Relaxed structures: InBNP

The amount of S in InBNP was varied, by putting it in place of one P atom in cells of 28 and 16 atoms. In each cell the atoms and the lattice relaxed.

S substituting for P in InBNP (R3m), 14.3% S, relaxed in PBE (Quantum ESPRESSO):
{"group": "R3", "cell": {"a": 8.988, "c": 17.118}, "sites": [["B", "3a", 0, 0, 0.5161], ["B", "9b", 0.0513, 0.7994, 0.183], ["B", "9b", 0.1413, 0.4279, 0.5154], ["In", "3a", 0, 0, 0.9862], ["In", "9b", 0.0483, 0.8104, 0.6581], ["In", "9b", 0.1451, 0.4299, 0.9905], ["N", "3a", 0, 0, 0.6047], ["N", "9b", 0.0491, 0.8091, 0.2695], ["N", "9b", 0.1402, 0.4261, 0.6043], ["P", "9b", 0.0465, 0.8098, 0.8073], ["P", "9b", 0.1427, 0.4298, 0.1403], ["S", "3a", 0, 0, 0.1379]]}

S substituting for P in InBNP (R3m), 25% S, relaxed in PBE (Quantum ESPRESSO):
{"group": "R3m", "cell": {"a": 6.793, "c": 17.26}, "sites": [["B", "3a", 0, 0, 0.4841], ["B", "9b", 0.1737, 0.3474, 0.8165], ["In", "3a", 0, 0, 0.0122], ["In", "9b", 0.001, 0.5005, 0.0093], ["N", "3a", 0, 0, 0.3962], ["N", "9b", 0.0025, 0.5013, 0.3972], ["P", "9b", 0.1672, 0.3344, 0.1929], ["S", "3a", 0, 0, 0.8598]]}
